Orthorhombic TaCoIr from first principles

This crystal was built from TaIr2 (Cmmm) by making a 2 + 2 superlattice of Ir and Co (100) planes.

Structure relaxed by r2SCAN in the program VASP. Relaxed separately: PBEsol (VASP) and the machine-learned potential PET-OMat-S.

Computing times, on virtual CPUs of a shared AMD EPYC server
Method | k-points | One run
r2SCAN (VASP) | 9×5×3 | not given
r2SCAN (GPAW) | 9×5×3 | 32 min on 8 CPUs
PBEsol (VASP) | 9×5×3 | not given
PET-OMat-S | n/a | under 1 s on 1 CPU
One run is the wall time to compute the 24-atom cell from scratch, at fixed geometry with those k-points, plus any analysis of its bands, orbitals and charges, which differs between methods.

The properties listed below are for a state with no moment on Co. The density of states is a broadened average over interpolated bands, and can be 20% or more from the value at the Fermi level itself.

Formation energy (eV/atom): r2SCAN gives −0.382, PBEsol gives −0.442, PET-OMat-S gives −0.418
Volume per atom (Å³): r2SCAN gives 13.97, PBEsol gives 13.76, PET-OMat-S gives 14.22
Bulk modulus (GPa): PET-OMat-S gives 258
Density of states within 0.4 eV of E_F (states/eV per atom): r2SCAN gives 0.59, PBEsol gives 0.63

It has no band gap in r2SCAN, and the states at the Fermi level are mainly Co d and Ir d.

At 0 K, PET-OMat-S finds no imaginary vibration in a supercell of 48 atoms.

The crystal is orthorhombic (Pmma). Its primitive cell in POSCAR format:
TaCoIr
1.0
-3.759 0 0
0 0 -7.5447
0 -11.8226 0
Ta Co Ir
8 8 8
Direct
0 0.9853 0.6506
0 0.2373 0.1572
0 0.5127 0.6572
0 0.7647 0.1506
0 0.9853 0.3494
0 0.2373 0.8428
0 0.5127 0.3428
0 0.7647 0.8494
0 0.9971 0
0 0.7529 0.5
0.5 0.9903 0.5
0.5 0.7597 0
0.5 0.9955 0.8386
0.5 0.7545 0.3386
0.5 0.9955 0.1614
0.5 0.7545 0.6614
0 0.2439 0.5
0 0.5061 0
0.5 0.2401 0
0.5 0.5099 0.5
0.5 0.2421 0.3328
0.5 0.5079 0.8328
0.5 0.2421 0.6672
0.5 0.5079 0.1672